Relaxed structures: Ir2TeSeF2

The F and Te atoms of Ir2TeSeF2 were arranged in different patterns on the sites that they share. All patterns used one cell of 12 atoms with 6 of these sites, and the atoms and the lattice relaxed.

Ir2TeSeF2 (P3m1), P3m1 order with 50% unlike pairs, relaxed in r2SCAN+rVV10 (VASP):
{"group": "P3m1", "cell": {"a": 3.576, "c": 9.499}, "sites": [["F", "1c", "2/3", "1/3", 0.1423], ["F", "1c", "2/3", "1/3", 0.6156], ["Ir", "1b", "1/3", "2/3", 0.0179], ["Ir", "1b", "1/3", "2/3", 0.5003], ["Se", "1a", 0, 0, 0.3737], ["Te", "1a", 0, 0, 0.8702]]}

Ir2TeSeF2 (P3m1), P3m1 order with 50% unlike pairs, relaxed in rev-vdW-DF2 (VASP):
{"group": "P3m1", "cell": {"a": 3.59, "c": 9.525}, "sites": [["F", "1c", "2/3", "1/3", 0.1444], ["F", "1c", "2/3", "1/3", 0.619], ["Ir", "1b", "1/3", "2/3", 0.0163], ["Ir", "1b", "1/3", "2/3", 0.5], ["Se", "1a", 0, 0, 0.3726], ["Te", "1a", 0, 0, 0.8676]]}

Ir2TeSeF2 (P3m1), P3m1 order with 25% unlike pairs, relaxed in r2SCAN+rVV10 (VASP) (doubtful: two programs disagree under rev-vdW-DF2):
{"group": "P3m1", "cell": {"a": 3.619, "c": 9.27}, "sites": [["F", "1a", 0, 0, 0.0853], ["F", "1c", "2/3", "1/3", 0.9421], ["Ir", "1b", "1/3", "2/3", 0.013], ["Ir", "1b", "1/3", "2/3", 0.4795], ["Se", "1c", "2/3", "1/3", 0.3404], ["Te", "1a", 0, 0, 0.6596]]}

Ir2TeSeF2 (P3m1), P3m1 order with 25% unlike pairs, relaxed in rev-vdW-DF2 (VASP) (doubtful: two programs disagree under rev-vdW-DF2):
{"group": "P3m1", "cell": {"a": 3.648, "c": 9.121}, "sites": [["F", "1a", 0, 0, 0.9147], ["F", "1c", "2/3", "1/3", 0.0611], ["Ir", "1b", "1/3", "2/3", 0.5186], ["Ir", "1b", "1/3", "2/3", 0.9895], ["Se", "1c", "2/3", "1/3", 0.6606], ["Te", "1a", 0, 0, 0.3356]]}
